Mg2Cd8S6TeSe3 (Pm)

This crystal was modelled from PbCd4S3Se2 (R3m; itself made from CdS by substitution) by replacing Pb by Mg, then replacing 25% of the Se by Te in an ordered pattern.

Method
The geometry is from HSE06 (VASP, 450 eV cutoff) under symmetry constraints. Values from r2SCAN (VASP) follow a separate relaxation.

Computing times, on virtual CPUs of a shared AMD EPYC server
Method | k-points | One run
HSE06 (VASP) | 4×2×1 | 7.4 min on 16 CPUs
r2SCAN (VASP) | 5×3×1 | 4.8 min on 4 CPUs
v2-sregTM (VASP) | 5×3×1 | 5.1 min on 2 CPUs
revM06 (VASP) | 3×2×1 | 4.1 min on 12 CPUs
One run is the wall time to compute the 20-atom cell from scratch, at fixed geometry with those k-points, plus any analysis of its bands, orbitals and charges, which differs between methods. Semilocal runs correct the energies, forces and stresses of HSE06 (VASP) for a coarse k-mesh, and a single run's time leaves them out.

Spin-orbit coupling is left out of the properties listed below, though the crystal holds Te. The formation energy's elemental references include the S8 molecule. The HSE06 k-mesh is coarse, which can put its gap about 0.05 eV off.

Structure
The crystal is monoclinic (Pm). Its primitive cell in POSCAR format:
Mg2Cd8S6TeSe3
1.0
-2.121 3.6736 0
-6.3622 -3.6732 0.0028
2.1149 1.221 17.3176
S Te Se Cd Mg
6 1 3 8 2
Direct
0 0.9478 0.842
0.5 0.4475 0.8462
0.5 0.051 0.6492
0 0.5502 0.6519
0 0.1556 0.4556
0.5 0.6504 0.4583
0 0.7493 0.2519
0.5 0.2523 0.2515
0.5 0.8505 0.0456
0 0.3453 0.0492
0 0.9962 0.9883
0.5 0.4956 0.9938
0.5 0.1005 0.7966
0 0.5976 0.7993
0 0.2034 0.6031
0.5 0.7006 0.6055
0 0.8053 0.4136
0.5 0.3031 0.407
0.5 0.9155 0.1936
0 0.3824 0.1977

Stability
At 0 K, the machine-learned potential PET-OMAD-S finds no imaginary vibration in a supercell of 40 atoms. Its HSE06 energy of mixing from MgCd4S3Se2 and MgCd4S3Te2 in the R3m structure is +5 meV/atom.

Properties
Band gap (eV): HSE06 gives 1.66, r2SCAN gives 1.20
Formation energy (eV/atom): HSE06 gives −0.834, r2SCAN gives −0.872
Volume per atom (Å³): HSE06 gives 26.98, r2SCAN gives 26.88

In HSE06 the gap is direct in this ordered cell; the valence edge is mainly Te p; the conduction edge is mainly Cd s and S s. revM06 typically makes a semiconductor's gap 1.3 eV too wide. The hybrid revM06 in the program VASP disagrees on the band gap, giving 3.07 eV. PBEsol+D3(BJ) in the program VASP disagrees on the band gap, giving 0.64 eV.